Relaxed structures: Ge3Si3N8

One point defect at a time was put into Ge3Si3N8: Si vacancy; Ge-on-Si antisite; Ge interstitial. The perfect cell has 28 atoms. Its lattice was held, and the atoms relaxed.

A neutral Ge interstitial in Ge3Si3N8 (R3), 28-atom cell, relaxed in PBEsol (VASP):
29
Lattice="4.6867 -2.7059 3.8368 -4.6867 -2.7059 3.8368 0 -5.4117 -3.8368" pbc="T T T"
N 0.069 -5.295 -0.7
Ge -0.477 -3.511 -0.587
Ge 1.781 -5.752 -0.463
Ge -1.075 -6.64 -0.449
N -4.394 -8.199 0.166
Si -3.94 -6.557 0.321
N -2.314 -6.407 0.823
N 0.601 -2.995 0.937
N 1.981 -6.708 1.092
Si 1.805 -8.379 1.192
Ge -2.829 -3.103 1.528
N -1.902 -1.516 1.82
N -2.349 -9.318 1.867
N -0.077 -5.315 2.236
Si -1.748 -5.763 2.291
Si 0.492 -3.682 2.47
N 0.577 -8.293 2.563
Si 1.128 -6.474 2.568
N -2.612 -4.387 2.822
N -1.827 -7.025 3.398
Ge 3.583 -3.92 3.392
N 1.835 -3.536 3.468
N 2.361 -6.483 3.739
N -0.473 -2.878 3.662
Si -3.385 -4.172 4.356
N 0.163 -5.371 4.915
Ge -1.026 -6.833 4.992
Ge -0.653 -3.775 5.222
N -0.148 -8.428 5.272
